Computed properties of HfSnGe2O8 (I-4)

This crystal was derived from HfZrGe2O8 (I-4; itself made from HfGeO4 by substitution) by replacing Zr by Sn.

Method
The geometry is from PBEsol (VASP, 520 eV cutoff) under symmetry constraints. Single-point runs followed with the hybrid HSE06@PBE (GPAW). Values from the machine-learned potential MACE-MPA-0+D3(BJ) follow a separate relaxation.

Computing times, on virtual CPUs of a shared server
Method | k-points | One run
PBEsol (VASP) | 7×7×7 | not given
r2SCAN (VASP) | 7×7×7 | not given
HSE06@PBE (GPAW) | 4×4×4 | 6.1 min on 6 CPUs
MACE-MPA-0+D3(BJ) | n/a | under 1 s on 1 CPU
One run is the wall time to compute the 12-atom cell from scratch, at fixed geometry with those k-points, plus any analysis of its bands, orbitals and charges, which differs between methods.

Structure
The crystal is tetragonal (I-4). Its primitive cell in extended XYZ format, in Å:
12
Lattice="5.293 -3.4178 -0.0001 5.293 3.4178 0.0001 -5.293 -0.0001 3.4178" pbc="T T T"
O 3.525 -1.387 0.183
O 0.864 1.89 3.128
O 6.157 -1.89 0.29
O -1.768 1.387 3.235
O 4.429 0.29 1.89
O 7.061 0.183 1.387
O 1.768 -0.183 2.031
O -0.864 -0.29 1.528
Ge 0 0 0
Ge 2.646 -1.709 1.709
Sn 2.646 1.709 1.709
Hf 5.293 0 0

Hf has 8 O at 2.10 to 2.25 Å; Sn has 8 O at 2.11 to 2.29 Å; Ge has 4 O at 1.78 to 1.79 Å.

Properties
Band gap (eV): PBEsol gives 2.41, HSE06@PBE gives 4.21
Formation energy (eV/atom): PBEsol gives −2.214, MACE-MPA-0+D3(BJ) gives −2.329
Volume per atom (Å³): PBEsol gives 10.31, MACE-MPA-0+D3(BJ) gives 10.46
Bulk modulus (GPa): MACE-MPA-0+D3(BJ) gives 208
Harmonic-mean electron mass (m_e): PBEsol gives 0.279

In PBEsol the gap is nearly direct; the valence edge is mainly O p; the conduction edge is mainly Sn s and O s.

Stability
At 0 K, MACE-MPA-0+D3(BJ) finds no imaginary vibration at the zone centre.